Relaxed structures: GeSi11

One point defect at a time was put into GeSi11: Si vacancy (site 1 of 11); Si vacancy (site 9 of 11); Si vacancy (site 11 of 11). The perfect cell has 36 atoms. Its lattice was held, and the atoms relaxed.

GeSi11 (Cm), relaxed in r2SCAN (VASP):
{"group": "Cm", "cell": {"a": 14.341, "b": 3.844, "c": 9.197, "beta": 106.08}, "sites": [["Ge", "2a", 0.077, 0, 0.5902], ["Si", "2a", 0.0345, 0.5, 0.1327], ["Si", "2a", 0.0902, 0.5, 0.7473], ["Si", "2a", 0.1321, 0, 0.2004], ["Si", "2a", 0.2029, 0, 0.4636], ["Si", "2a", 0.2435, 0.5, 0.924], ["Si", "2a", 0.2568, 0, 0.0761], ["Si", "2a", 0.2992, 0.5, 0.5342], ["Si", "2a", 0.3677, 0.5, 0.7987], ["Si", "2a", 0.4094, 0, 0.2561], ["Si", "2a", 0.4219, 0.5, 0.4075], ["Si", "2a", 0.4649, 0, 0.869]]}

A neutral Si vacancy (site 1 of 11) in GeSi11 (Cm), 36-atom cell, spin-polarized, relaxed in r2SCAN (VASP):
35
Lattice="-2.5422 0 8.8388 -7.1705 -5.7667 0.0042 7.1705 -5.7667 -0.0042" pbc="T T T"
Si 3.511 -7.69 0.66
Si -3.677 -5.767 0.674
Si 3.511 -3.843 0.66
Si 0.144 -9.631 1.139
Si 0.144 -1.903 1.139
Si 0.169 -5.767 1.167
Si 1.398 -7.685 1.762
Si -5.784 -5.767 1.77
Si 1.398 -3.848 1.762
Si -1.944 -9.615 2.274
Si -1.939 -5.767 2.257
Si -1.944 -1.918 2.274
Si -2.153 -7.686 3.599
Si 4.984 -5.767 3.623
Si -2.153 -3.847 3.599
Si 1.755 -7.668 4.127
Si -5.438 -5.767 4.098
Si 1.755 -3.866 4.127
Si -4.234 -7.688 4.721
Si -4.234 -3.845 4.721
Si 2.956 -5.767 4.828
Ge -0.396 -7.702 5.213
Ge -7.56 -5.767 5.215
Ge -0.396 -3.832 5.213
Si -0.646 -9.621 6.618
Si -0.58 -5.767 6.595
Si -0.646 -1.913 6.618
Si -3.925 -7.726 7.058
Si -3.925 -3.807 7.058
Si -2.767 -9.693 7.651
Si -2.694 -5.767 7.677
Si -2.767 -1.84 7.651
Si -6.034 -7.68 8.159
Si 1.14 -5.767 8.174
Si -6.034 -3.853 8.159

A neutral Si vacancy (site 1 of 11) in GeSi11 (Cm), 36-atom cell, spin-polarized, relaxed in PBEsol (GPAW):
35
Lattice="-2.5395 0 8.8397 -7.1693 -5.7716 0.0024 7.1693 -5.7716 -0.0024" pbc="T T T"
Si 3.53 -7.67 0.633
Si 3.53 -3.873 0.633
Si -3.68 -5.772 0.676
Si 0.141 -9.638 1.135
Si 0.141 -1.905 1.135
Si 0.172 -5.772 1.168
Si 1.414 -7.686 1.748
Si 1.414 -3.858 1.748
Si -5.788 -5.772 1.769
Si -1.949 -9.626 2.28
Si -1.938 -5.772 2.255
Si -1.949 -1.918 2.28
Si -2.157 -7.69 3.598
Si 4.958 -5.772 3.64
Si -2.157 -3.854 3.598
Si 1.76 -7.67 4.127
Si -5.44 -5.772 4.098
Si 1.76 -3.873 4.127
Si -4.237 -7.695 4.724
Si -4.237 -3.848 4.724
Si 2.949 -5.772 4.916
Ge -0.401 -7.711 5.221
Ge -7.566 -5.772 5.217
Ge -0.401 -3.832 5.221
Si -0.677 -9.635 6.635
Si -0.531 -5.772 6.62
Si -0.677 -1.908 6.635
Si -3.921 -7.737 7.061
Si -3.921 -3.807 7.061
Si -2.832 -9.771 7.641
Si -2.832 -1.772 7.641
Si -2.67 -5.772 7.678
Si 1.319 -5.772 8.092
Si -6.04 -7.686 8.159
Si -6.04 -3.857 8.159

A neutral Si vacancy (site 9 of 11) in GeSi11 (Cm), 36-atom cell, spin-polarized, relaxed in r2SCAN (VASP):
35
Lattice="-2.5422 0 8.8388 -7.1705 -5.7667 0.0042 7.1705 -5.7667 -0.0042" pbc="T T T"
Si 3.507 -7.677 0.697
Si -3.684 -5.767 0.677
Si 3.507 -3.856 0.697
Si 0.14 -9.607 1.192
Si 0.163 -5.767 1.176
Si 0.14 -1.927 1.192
Si 1.393 -7.687 1.779
Si -5.785 -5.767 1.766
Si 1.393 -3.846 1.779
Si -1.944 -9.656 2.307
Si -1.943 -5.767 2.256
Si -1.944 -1.877 2.307
Si -2.154 -7.709 3.606
Si -2.154 -3.824 3.606
Si 1.784 -7.667 4.098
Si -5.508 -5.767 4.101
Si 1.784 -3.867 4.098
Si -4.251 -7.672 4.724
Si 3.016 -5.767 4.727
Si -4.251 -3.862 4.724
Ge -7.746 -5.767 5.081
Ge -0.381 -7.68 5.218
Ge -0.381 -3.854 5.218
Si -0.625 -9.636 6.567
Si -0.596 -5.767 6.612
Si -0.625 -1.897 6.567
Si -3.93 -7.682 7.062
Si 3.265 -5.767 7.059
Si -3.93 -3.852 7.062
Si -2.711 -9.6 7.688
Si -2.707 -5.767 7.684
Si -2.711 -1.934 7.688
Si -6.028 -7.677 8.16
Si 1.151 -5.767 8.17
Si -6.028 -3.856 8.16

A neutral Si vacancy (site 9 of 11) in GeSi11 (Cm), 36-atom cell, spin-polarized, relaxed in PBEsol (GPAW):
35
Lattice="-2.5395 0 8.8397 -7.1693 -5.7716 0.0024 7.1693 -5.7716 -0.0024" pbc="T T T"
Si 3.512 -7.684 0.699
Si -3.686 -5.772 0.676
Si 3.512 -3.859 0.699
Si 0.127 -9.615 1.208
Si 0.167 -5.772 1.179
Si 0.127 -1.929 1.208
Si 1.395 -7.694 1.786
Si -5.789 -5.772 1.762
Si 1.395 -3.849 1.786
Si -1.942 -5.772 2.251
Si -1.957 -9.712 2.354
Si -1.957 -1.831 2.354
Si -2.155 -7.714 3.608
Si -2.155 -3.829 3.608
Si 1.826 -7.646 4.103
Si -5.553 -5.772 4.103
Si 1.826 -3.898 4.103
Si -4.262 -7.669 4.724
Si 3.175 -5.772 4.675
Si -4.262 -3.874 4.724
Ge -7.871 -5.772 5.006
Ge -0.361 -7.68 5.216
Ge -0.361 -3.863 5.216
Si -0.63 -9.653 6.559
Si -0.595 -5.772 6.622
Si -0.63 -1.89 6.559
Si 3.275 -5.772 7.042
Si -3.931 -7.686 7.061
Si -3.931 -3.857 7.061
Si -2.714 -9.604 7.697
Si -2.708 -5.772 7.688
Si -2.714 -1.939 7.697
Si -6.03 -7.679 8.157
Si 1.161 -5.772 8.168
Si -6.03 -3.864 8.157

A neutral Si vacancy (site 11 of 11) in GeSi11 (Cm), 36-atom cell, spin-polarized, relaxed in r2SCAN (VASP):
35
Lattice="-2.5422 0 8.8388 -7.1705 -5.7667 0.0042 7.1705 -5.7667 -0.0042" pbc="T T T"
Si 3.481 -7.69 0.657
Si -3.693 -5.767 0.68
Si 3.481 -3.844 0.657
Si 0.141 -9.614 1.188
Si 0.161 -5.767 1.178
Si 0.141 -1.919 1.188
Si 1.401 -7.671 1.807
Si -5.799 -5.767 1.778
Si 1.401 -3.862 1.807
Si -1.979 -9.615 2.277
Si -1.951 -5.767 2.26
Si -1.979 -1.919 2.277
Si -2.147 -7.678 3.61
Si 4.937 -5.767 3.605
Si -2.147 -3.855 3.61
Si 1.821 -7.582 4.131
Si -5.47 -5.767 4.102
Si 1.821 -3.952 4.131
Si -4.239 -7.723 4.726
Si -4.239 -3.811 4.726
Ge -0.344 -7.674 5.198
Ge -7.624 -5.767 5.217
Ge -0.344 -3.859 5.198
Si -0.606 -9.599 6.601
Si -0.608 -5.767 6.609
Si -0.606 -1.934 6.601
Si 3.224 -5.767 6.967
Si -3.93 -7.686 7.062
Si -3.93 -3.847 7.062
Si -2.732 -9.627 7.653
Si -2.71 -5.767 7.684
Si -2.732 -1.907 7.653
Si 1.17 -5.767 8.145
Si -6.032 -7.683 8.168
Si -6.032 -3.851 8.168

A neutral Si vacancy (site 11 of 11) in GeSi11 (Cm), 36-atom cell, spin-polarized, relaxed in PBEsol (GPAW):
35
Lattice="-2.5395 0 8.8397 -7.1693 -5.7716 0.0024 7.1693 -5.7716 -0.0024" pbc="T T T"
Si 3.484 -7.698 0.649
Si 3.484 -3.845 0.649
Si -3.692 -5.772 0.679
Si 0.125 -9.628 1.205
Si 0.172 -5.772 1.179
Si 0.125 -1.915 1.205
Si 1.406 -7.68 1.815
Si -5.8 -5.772 1.775
Si 1.406 -3.863 1.815
Si -2.003 -9.651 2.303
Si -1.945 -5.772 2.252
Si -2.003 -1.893 2.303
Si -2.132 -7.683 3.608
Si -2.132 -3.86 3.608
Si 4.722 -5.772 3.686
Si 1.911 -7.517 4.142
Si -5.495 -5.772 4.102
Si 1.911 -4.026 4.142
Si -4.233 -7.728 4.723
Si -4.233 -3.816 4.723
Ge -0.3 -7.672 5.185
Ge -7.687 -5.772 5.19
Ge -0.3 -3.871 5.185
Si -0.602 -9.603 6.595
Si -0.595 -5.772 6.61
Si -0.602 -1.94 6.595
Si 3.229 -5.772 6.89
Si -3.921 -7.691 7.061
Si -3.921 -3.852 7.061
Si -2.732 -9.637 7.657
Si -2.698 -5.772 7.684
Si -2.732 -1.906 7.657
Si 1.193 -5.772 8.135
Si -6.026 -7.683 8.162
Si -6.026 -3.86 8.162
